Trigonal In3Al2P3N2 from first principles

In3Al2P3N2 was built from In3Al2P3As2 (R3m; itself made from InP by substitution) by replacing As by N.

We optimised the atoms and lattice with plane-wave r2SCAN in our DFT code, keeping the symmetry. For comparison we relaxed it with PBEsol (our DFT code).

Computing times, on virtual CPUs of a shared AMD EPYC server
Method | k-points | One run
r2SCAN (our DFT code) | 7×7×7 | 76 s on 1 CPU
PBEsol (our DFT code) | 7×7×7 | 45 s on 1 CPU
TASK (VASP) | 7×7×7 | not given
One run is the wall time to compute the 10-atom cell from scratch, at fixed geometry with those k-points, plus any analysis of its bands, orbitals and charges, which differs between methods.

A machine-learned potential finds that this structure, once disturbed, distorts and gains at least 72 meV per atom. The formation energy's elemental references include orthorhombic P. The hardness isn't simulated, but is estimated as 0.151 times the shear modulus, by Teter's empirical rule. In tests on known covalent crystals, that was typically within 20% of the measured hardness, and at times 50% off. It leaves out the hardening of real samples by alloying, dopants and other defects.

The crystal is trigonal (R3m). Its primitive cell in extended XYZ format, in Å:
10
Lattice="-1.8834 3.2621 0 1.8834 3.2621 0 -1.8834 -1.0874 -15.6666" pbc="T T T"
Al -1.883 3.262 -0.484
Al 0 4.349 -2.862
P 0 4.349 -5.186
P -1.883 3.262 -11.629
P -1.883 1.087 -15.28
N -1.883 3.262 -2.365
N 0 2.175 -8.464
In 0 2.175 -6.3
In -1.883 3.262 -9.09
In -1.883 1.087 -12.758

At 0 K, PBEsol finds no imaginary vibration at the zone centre, though the machine-learned potential PET-OMat-S+D3(BJ) finds it unstable, with imaginary vibration in a supercell of 40 atoms (down to 62i cm⁻¹).

Property | r2SCAN | PBEsol
Formation energy (eV/atom) | −0.295 | −0.178
Volume per atom (Å³) | 19.25 | 19.05
Bulk modulus (GPa) | n/a | 89
Vickers hardness estimate (GPa) | n/a | 4.1

It has no band gap in r2SCAN. The hybrid r2SCAN0 in our DFT code has no result, as its electronic state failed the program's own checks.